Relaxed structures: Al3N2P

In Al3N2P, every P atom was replaced by As or Sb. Each began in the structure of Al3N2P, and the atoms and the lattice relaxed within its symmetry.

Al3N2P (I-4m2), relaxed in LDA (VASP):
{"group": "I-4m2", "cell": {"a": 3.363, "c": 13.716}, "sites": [["Al", "2b", 0, 0, 0.5], ["Al", "4e", 0, 0, 0.1399], ["N", "4f", 0, 0.5, 0.0679], ["P", "2d", 0, 0.5, 0.75]]}

Al3N2As (I-4m2), relaxed in LDA (VASP):
{"group": "I-4m2", "cell": {"a": 3.403, "c": 13.916}, "sites": [["Al", "2b", 0, 0, 0.5], ["Al", "4e", 0, 0, 0.1348], ["As", "2d", 0, 0.5, 0.75], ["N", "4f", 0, 0.5, 0.0654]]}

Al3N2As (I-4m2), relaxed in HISS (our DFT code):
{"group": "I-4m2", "cell": {"a": 3.422, "c": 13.779}, "sites": [["Al", "2b", 0, 0, 0.5], ["Al", "4e", 0, 0, 0.1355], ["As", "2d", 0, 0.5, 0.75], ["N", "4f", 0, 0.5, 0.0652]]}

Al3N2Sb (I-4m2), unstable to distortion according to a learned potential, relaxed in r2SCAN (our DFT code):
{"group": "I-4m2", "cell": {"a": 3.087, "c": 19.776}, "sites": [["Al", "2b", 0, 0, 0.5], ["Al", "4e", 0, 0, 0.1107], ["N", "4f", 0, 0.5, 0.0549], ["Sb", "2d", 0, 0.5, 0.75]]}

Al3N2Sb (I-4m2), unstable to distortion according to a learned potential, relaxed in PBEsol (our DFT code):
{"group": "I-4m2", "cell": {"a": 3.074, "c": 19.768}, "sites": [["Al", "2b", 0, 0, 0.5], ["Al", "4e", 0, 0, 0.1119], ["N", "4f", 0, 0.5, 0.0555], ["Sb", "2d", 0, 0.5, 0.75]]}

Al3N2Sb (I-4m2), unstable to distortion according to a learned potential, relaxed in LDA (VASP):
{"group": "I-4m2", "cell": {"a": 3.056, "c": 19.67}, "sites": [["Al", "2b", 0, 0, 0.5], ["Al", "4e", 0, 0, 0.1117], ["N", "4f", 0, 0.5, 0.0554], ["Sb", "2d", 0, 0.5, 0.75]]}

Al3N2Sb (I-4m2), unstable to distortion according to a learned potential, relaxed in HISS (our DFT code):
{"group": "I-4m2", "cell": {"a": 3.077, "c": 19.426}, "sites": [["Al", "2b", 0, 0, 0.5], ["Al", "4e", 0, 0, 0.112], ["N", "4f", 0, 0.5, 0.0556], ["Sb", "2d", 0, 0.5, 0.75]]}

Al3N2Sb (I-4m2), unstable to distortion according to a learned potential, relaxed in HSE06 (our DFT code):
{"group": "I-4m2", "cell": {"a": 3.091, "c": 19.458}, "sites": [["Al", "2b", 0, 0, 0.5], ["Al", "4e", 0, 0, 0.1123], ["N", "4f", 0, 0.5, 0.0558], ["Sb", "2d", 0, 0.5, 0.75]]}

Al3N2As (I-4m2), held on the lattice of Al3N2P, relaxed in r2SCAN (our DFT code):
{"group": "I-4m2", "cell": {"a": 3.375, "c": 13.882}, "sites": [["Al", "2b", 0, 0, 0.5], ["Al", "4e", 0, 0, 0.1361], ["As", "2d", 0, 0.5, 0.75], ["N", "4f", 0, 0.5, 0.066]]}

Al3N2As (I-4m2), held on the lattice of Al3N2P, relaxed in PBEsol (our DFT code):
{"group": "I-4m2", "cell": {"a": 3.385, "c": 13.794}, "sites": [["Al", "2b", 0, 0, 0.5], ["Al", "4e", 0, 0, 0.1345], ["As", "2d", 0, 0.5, 0.75], ["N", "4f", 0, 0.5, 0.0654]]}

Al3N2As (I-4m2), held on the lattice of Al3N2P, relaxed in LDA (VASP):
{"group": "I-4m2", "cell": {"a": 3.363, "c": 13.717}, "sites": [["Al", "2b", 0, 0, 0.5], ["Al", "4e", 0, 0, 0.1343], ["As", "2d", 0, 0.5, 0.75], ["N", "4f", 0, 0.5, 0.0653]]}

Al3N2As (I-4m2), held on the lattice of Al3N2P, relaxed in HISS (our DFT code):
{"group": "I-4m2", "cell": {"a": 3.36, "c": 13.788}, "sites": [["Al", "2b", 0, 0, 0.5], ["Al", "4e", 0, 0, 0.1359], ["As", "2d", 0, 0.5, 0.75], ["N", "4f", 0, 0.5, 0.0657]]}

Al3N2As (I-4m2), held on the lattice of Al3N2P, relaxed in HSE06 (our DFT code):
{"group": "I-4m2", "cell": {"a": 3.375, "c": 13.822}, "sites": [["Al", "2b", 0, 0, 0.5], ["Al", "4e", 0, 0, 0.1356], ["As", "2d", 0, 0.5, 0.75], ["N", "4f", 0, 0.5, 0.0655]]}
